Relaxed structures: HoB12

Films of HoB12 with (001) faces were cut to different thicknesses. Each has the bulk's composition, and bare surfaces. The in-plane lattice was held at the bulk's, and all atoms relaxed.

HoB12 (Fm-3m), spin-polarized, relaxed in PBEsol (VASP):
{"group": "Fm-3m", "cell": {"a": 7.432}, "sites": [["B", "48i", 0, 0.1689, 0.3311], ["Ho", "4a", 0, 0, 0]]}

HoB12 (Fm-3m), spin-polarized, relaxed in PBEsol+U (our DFT code):
{"group": "Fm-3m", "cell": {"a": 7.447}, "sites": [["B", "48i", 0, 0.1689, 0.3311], ["Ho", "4a", 0, 0, 0]]}

HoB12 (Fm-3m), spin-polarized, relaxed in r2SCAN (our DFT code):
{"group": "Fm-3m", "cell": {"a": 7.476}, "sites": [["B", "48i", 0, 0.1689, 0.3311], ["Ho", "4a", 0, 0, 0]]}

The (001) surface of HoB12 (Fm-3m), 3.7 Å film, spin-polarized, relaxed in PBEsol (VASP):
13
Lattice="5.2555 0 0 0 5.2555 0 0 0 15.5107" pbc="T T F"
B 0.827 0.827 6.53
B 4.429 0.827 6.53
B 0.827 4.429 6.53
B 4.429 4.429 6.53
B 1.802 0 7.755
B 3.453 0 7.755
B 0 1.802 7.755
Ho 2.628 2.628 7.755
B 0 3.453 7.755
B 0.827 0.827 8.981
B 4.429 0.827 8.981
B 0.827 4.429 8.981
B 4.429 4.429 8.981

The (001) surface of HoB12 (Fm-3m), 3.7 Å film, spin-polarized, relaxed in r2SCAN (our DFT code) (doubtful):
13
Lattice="5.2861 0 0 0 5.2861 0 0 0 15.5107" pbc="T T F"
B 0.824 0.824 6.532
B 4.462 0.824 6.532
B 0.824 4.462 6.532
B 4.462 4.462 6.532
B 1.815 0 7.755
B 3.471 0 7.755
B 0 1.815 7.755
Ho 2.643 2.643 7.755
B 0 3.471 7.755
B 0.824 0.824 8.979
B 4.462 0.824 8.979
B 0.824 4.462 8.979
B 4.462 4.462 8.979

The (001) surface of HoB12 (Fm-3m), 7.4 Å film, spin-polarized, relaxed in PBEsol (VASP):
26
Lattice="5.2555 0 0 0 5.2555 0 0 0 19.2268" pbc="T T F"
B 0.829 0.829 6.622
B 4.427 0.829 6.622
B 0.829 4.427 6.622
B 4.427 4.427 6.622
B 1.81 0 7.765
B 3.445 0 7.765
B 0 1.81 7.765
Ho 2.628 2.628 7.831
B 0 3.445 7.765
B 0.878 0.878 9.027
B 4.378 0.878 9.027
B 0.878 4.378 9.027
B 4.378 4.378 9.027
B 1.75 1.75 10.2
B 3.505 1.75 10.2
B 1.75 3.505 10.2
B 3.505 3.505 10.2
Ho 0 0 11.396
B 2.628 0.818 11.462
B 0.818 2.628 11.462
B 4.438 2.628 11.462
B 2.628 4.438 11.462
B 1.799 1.799 12.605
B 3.456 1.799 12.605
B 1.799 3.456 12.605
B 3.456 3.456 12.605

The (001) surface of HoB12 (Fm-3m), 7.4 Å film, spin-polarized, relaxed in PBEsol+U (our DFT code):
26
Lattice="5.2657 0 0 0 5.2657 0 0 0 19.2268" pbc="T T F"
B 0.83 0.83 6.614
B 4.436 0.83 6.614
B 0.83 4.436 6.614
B 4.436 4.436 6.614
B 1.81 0 7.763
B 3.456 0 7.763
B 0 1.81 7.763
Ho 2.633 2.633 7.825
B 0 3.456 7.763
B 0.881 0.881 9.028
B 4.385 0.881 9.028
B 0.881 4.385 9.028
B 4.385 4.385 9.028
B 1.752 1.752 10.199
B 3.514 1.752 10.199
B 1.752 3.514 10.199
B 3.514 3.514 10.199
Ho 0 0 11.401
B 2.633 0.823 11.464
B 0.823 2.633 11.464
B 4.443 2.633 11.464
B 2.633 4.443 11.464
B 1.803 1.803 12.613
B 3.463 1.803 12.613
B 1.803 3.463 12.613
B 3.463 3.463 12.613

The (001) surface of HoB12 (Fm-3m), 7.4 Å film, spin-polarized, relaxed in r2SCAN (our DFT code):
26
Lattice="5.2861 0 0 0 5.2861 0 0 0 19.2268" pbc="T T F"
B 0.828 0.828 6.621
B 4.458 0.828 6.621
B 0.828 4.458 6.621
B 4.458 4.458 6.621
B 1.821 0 7.757
B 3.465 0 7.757
B 0 1.821 7.757
Ho 2.643 2.643 7.787
B 0 3.465 7.757
B 0.882 0.882 9.031
B 4.404 0.882 9.031
B 0.882 4.404 9.031
B 4.404 4.404 9.031
B 1.761 1.761 10.196
B 3.525 1.761 10.196
B 1.761 3.525 10.196
B 3.525 3.525 10.196
Ho 0 0 11.44
B 2.643 0.822 11.47
B 0.822 2.643 11.47
B 4.464 2.643 11.47
B 2.643 4.464 11.47
B 1.815 1.815 12.606
B 3.471 1.815 12.606
B 1.815 3.471 12.606
B 3.471 3.471 12.606
